Magnetic moments of YCo2F8 (I-42m)

The starting structure is that of TbCd2F8 (I-4), with Cd replaced by Co, and Tb replaced by Y.

VASP relaxed the atoms and the lattice in PBE+U, with PBE PAW potentials (F, Co, Y_sv), a 520 eV cutoff, Gaussian smearing of 0.05 eV, U = 3.32 eV on Co d and 6×6×6 k-points along the computed cell's own vectors. r2SCAN was run once at that geometry, with no U, from the same starting spins. The spins are collinear and spin–orbit coupling is left out, so no moment has an orbital part. An atom's moment is the part within a sphere round it, so the atoms' moments needn't add up to the cell's. In a test, such moments on V to Ni lay typically 0.2 to 0.4 μB from measured ordered moments. In a test, a search of spin orders like the one below ended with antiparallel spins for three in four known antiferromagnets, and with parallel ones for seven in eight ferromagnets.

Computing times, on virtual CPUs of a shared Intel Xeon server
Method | k-points | Work | Runs | Total CPU time
PBE+U (VASP) | 6×6×6 | 1 cell of 11 atoms, relaxed | 31 | 27 h
r2SCAN (VASP) | 6×6×6 | 1 cell of 11 atoms, fixed geometry | 1 | 1.8 h
A total includes any relaxation, mostly from another method's geometry, and further runs for band edges, spin states, other properties or references, whose cells and meshes can differ.

A machine-learned potential finds that the relaxed structure, once disturbed, distorts and gains about 6 meV per atom or more. In a metal, r2SCAN tends to overstate moments. The PBE+U formation energy is against the pure elements, each relaxed by the same method but with no U on Co. It includes the fitted corrections of Wang et al. (2021) that the Materials Project uses: −0.462 eV for each F and −1.638 eV for each Co. In a test on known compounds, such values lay typically 0.05 eV per atom from measured enthalpies, and over 0.18 in one case of ten. It doesn't show whether the crystal is stable against other compounds.

The crystal is tetragonal (I-42m). Its 11-atom cell in extended XYZ format, in Å:
11
Lattice="-2.4362 2.4362 5.6575 2.4362 -2.4362 5.6575 2.4362 2.4362 -5.6575" pbc="T T T"
F 1.411 -1.411 6.513
F 1.411 1.411 4.802
F 1.025 1.025 -0.855
F 0.965 0.965 7.717
F -0.965 0.965 3.598
F 0.965 -0.965 3.598
F 1.471 1.471 2.059
F -1.411 1.411 6.513
Co 0 0 2.112
Co 0 0 9.203
Y 0 0 5.657

Spin moments in μB, in the same order of atoms:
PBE+U: 0.08 −0.08 −0.08 0.00 0.00 0.00 0.00 0.08 3.06 −3.06 0.00
r2SCAN: 0.09 −0.09 −0.09 −0.02 0.02 0.02 −0.02 0.09 3.03 −3.03 0.00

Net spin moment of the 11-atom cell: PBE+U gives 0.00 μB, r2SCAN gives 0.00 μB
Formation energy: PBE+U gives −3.023 eV/atom
Volume: PBE+U gives 12.21 Å³ per atom

In PBE+U the state given has antiparallel spins that cancel, and no gap or one of under 0.1 eV. Its spins started with sizes of 4 μB on Co. The crystal was first relaxed from a start with parallel spins, and two other patterns of signs were then tried at that geometry. The lower lay 14 meV per atom of Co below the first state, so it was relaxed in its turn and is the one given. The first had parallel spins, with a net moment of 7.00 μB for this cell. An order that wasn't tried may lie lower. The same was done from low starting moments on Co, which ended 129 meV per atom higher, with up to 0.9 μB on Co. The relaxation kept the symmetry of the atoms and their starting spins. Any distortions of under 0.02 Å were then averaged out. The crystal started in the space group I-4 and ended in I-42m. That change may belong to this one state at 0 K, and need not be seen in a sample.